Crystal record: VNbO2F3 (P-1)

The starting structure is that of Nb2O2F3 (P-1), with the Nb on one of its sites replaced by V.

Method
VASP relaxed the atoms and the lattice in PBE+U, with PBE PAW potentials (O, F, V_pv, Nb_pv), a 520 eV cutoff, Gaussian smearing of 0.05 eV, U = 3.25 eV on V d and 4×4×3 k-points along the computed cell's own vectors. r2SCAN was run once at that geometry, with no U, from the same starting spins. The spins are collinear and spin–orbit coupling is left out, so no moment has an orbital part. An atom's moment is the part within a sphere round it, so the atoms' moments needn't add up to the cell's. In a test, such moments on V to Ni lay typically 0.2 to 0.4 μB from measured ordered moments. In a test, a search of spin orders like the one below ended with antiparallel spins for three in four known antiferromagnets, and with parallel ones for seven in eight ferromagnets.

Computing times, on virtual CPUs of a shared Intel Xeon server
Method | k-points | Work | Runs | Total CPU time
PBE+U (VASP) | 4×4×3 | 1 cell of 28 atoms, relaxed | 13 | 37 h
r2SCAN (VASP) | 4×4×3 | 1 cell of 28 atoms, fixed geometry | 1 | 5.3 h
A total includes any relaxation, mostly from another method's geometry, and further runs for band edges, spin states, other properties or references, whose cells and meshes can differ.

The PBE+U formation energy is against the pure elements, each relaxed by the same method but with no U on V. It includes the fitted corrections of Wang et al. (2021) that the Materials Project uses: −0.687 eV for each O, −0.462 eV for each F and −1.700 eV for each V. In a test on known compounds, such values lay typically 0.05 eV per atom from measured enthalpies, and over 0.18 in one case of ten. It doesn't show whether the crystal is stable against other compounds.

Results
Net spin moment of the 28-atom cell: PBE+U gives 0.00 μB, r2SCAN gives 0.00 μB
Formation energy: PBE+U gives −3.075 eV/atom
Volume: PBE+U gives 12.67 Å³ per atom

In PBE+U the state given has antiparallel spins that cancel, and a gap at the computed k-points. Its spins started with sizes of 3 μB on V. The cell was doubled to hold this order. The crystal was first relaxed from a start with parallel spins, and two other patterns of signs were then tried at that geometry. The lower lay 11 meV per atom of V below the first state, so it was relaxed in its turn and is the one given. The first had parallel spins, with a net moment of 8.00 μB for this cell. An order that wasn't tried may lie lower. The relaxation kept the symmetry of the atoms and their starting spins. Any distortions of under 0.02 Å were then averaged out.

Structure
The crystal is triclinic (P-1). Its 28-atom cell in JSON:
{"lattice_angstrom": [[0.0464, 5.6572, 0.2489], [-2.4838, -2.01, 6.1408], [7.5638, -1.9248, 6.1941]], "species": ["O", "O", "O", "O", "O", "O", "O", "O", "F", "F", "F", "F", "F", "F", "F", "F", "F", "F", "F", "F", "V", "V", "V", "V", "Nb", "Nb", "Nb", "Nb"], "fractional": [[0.6305, 0.279, 0.1343], [0.3695, 0.221, 0.3657], [0.1362, 0.3218, 0.0749], [0.8638, 0.1782, 0.4251], [0.6305, 0.779, 0.6343], [0.3695, 0.721, 0.8657], [0.1362, 0.8218, 0.5749], [0.8638, 0.6782, 0.9251], [0.2512, 0.9423, 0.0553], [0.7488, 0.5577, 0.4447], [0.9728, 0.9331, 0.2771], [0.0272, 0.5669, 0.2229], [0.4765, 0.877, 0.3303], [0.5235, 0.623, 0.1697], [0.2512, 0.4423, 0.5553], [0.7488, 0.0577, 0.9447], [0.9728, 0.4331, 0.7771], [0.0272, 0.0669, 0.7229], [0.4765, 0.377, 0.8303], [0.5235, 0.123, 0.6697], [0.2972, 0.0944, 0.1998], [0.7028, 0.4056, 0.3002], [0.2972, 0.5944, 0.6998], [0.7028, 0.9056, 0.8002], [0.1962, 0.6404, 0.0323], [0.8038, 0.8596, 0.4677], [0.1962, 0.1404, 0.5323], [0.8038, 0.3596, 0.9677]]}

Spin moments in μB, in the same order of atoms:
PBE+U: 0.00 0.00 −0.02 0.02 0.00 0.00 0.02 −0.02 0.00 0.00 0.00 0.00 0.00 0.00 0.00 0.00 0.00 0.00 0.00 0.00 1.89 −1.89 −1.89 1.89 0.00 0.00 0.00 0.00
r2SCAN: 0.00 0.00 −0.02 0.02 0.00 0.00 0.02 −0.02 0.00 0.00 0.01 −0.01 0.00 0.00 0.00 0.00 −0.01 0.01 0.00 0.00 1.85 −1.85 −1.85 1.85 0.00 0.00 0.00 0.00